Co2Pt2NiAl (C2/m)

The starting structure is that of CoPt (P4/mmm), with 1/3 of the Co replaced by Ni and 1/3 of the Pt replaced by Al in one ordered arrangement.

How was it computed?
The geometry is from PBEsol (VASP, 450 eV cutoff) under symmetry constraints. Single-point runs followed with r2SCAN (VASP). Values from the machine-learned potential PET-OMat-S follow a separate relaxation.

Computing times, on virtual CPUs of a shared Intel Xeon server
Method | k-points | One run
PBEsol (VASP) | 11×11×8 | not given
r2SCAN (VASP) | 11×11×8 | not given
MS-B86bl (VASP) | 11×11×8 | not given
PET-OMat-S | n/a | under 1 s on 1 CPU
PBEsol+DMFT (w2dynamics) | 10×10×8 | 13 min on 8 CPUs
One run is the wall time to compute the 6-atom cell from scratch, at fixed geometry with those k-points, plus any analysis of its bands, orbitals and charges, which differs between methods. DMFT's k-points and times are for primitive cells, which can have fewer atoms, and one run covers its bands and all the iterations of its loop.

The density of states is a broadened average over interpolated bands, and can be 20% or more from the value at the Fermi level itself. Bulk Co2Pt2NiAl was computed with parallel spins. At its relaxed geometry under PBEsol, one antiparallel start ends about 155 meV per magnetic atom higher, and no other order was tried. The k-mesh alone can make changes of about 3% in the density of states, so its trend here is hardly resolved.

What does the calculation predict?
Formation energy (eV/atom): PBEsol gives −0.307, PET-OMat-S gives −0.318
Spin moment per atom (μB): PBEsol gives 0.61, r2SCAN gives 0.73
Volume per atom (Å³): PBEsol gives 12.48, PET-OMat-S gives 12.95
Bulk modulus (GPa): PET-OMat-S gives 190
Density of states at E_F (states/eV per atom): PBEsol gives 1.08, r2SCAN gives 0.82

It has no band gap in PBEsol, and the states at the Fermi level are mainly Co d. Dynamical mean-field theory (PBEsol+DMFT in w2dynamics; U = 7.3 eV and J = 0.88 eV on Co d; U = 8.5 eV and J = 0.93 eV on Ni d) describes the paramagnet at 600 K. Such results depend on U and J. The paramagnet is a metal whose quasiparticles are damped, so its mass enhancement is rough. It has a mass enhancement of 2.3 and unscreened d moments of up to 1.0 μB.

What is known of its stability?
At 0 K, PET-OMat-S finds no imaginary vibration in a supercell of 48 atoms.

Where are the atoms?
The crystal is monoclinic (C2/m). Its primitive cell in POSCAR format:
Co2Pt2NiAl
1.0
-1.3584 -1.8448 -3.8898
-1.3584 1.8448 -3.8898
5.2155 0 -0.0002
Al Co Ni Pt
1 2 1 2
Direct
0 0 0.5
0.3263 0.3263 0.6656
0.6737 0.6737 0.3344
0 0 0
0.6578 0.6578 0.8211
0.3422 0.3422 0.1789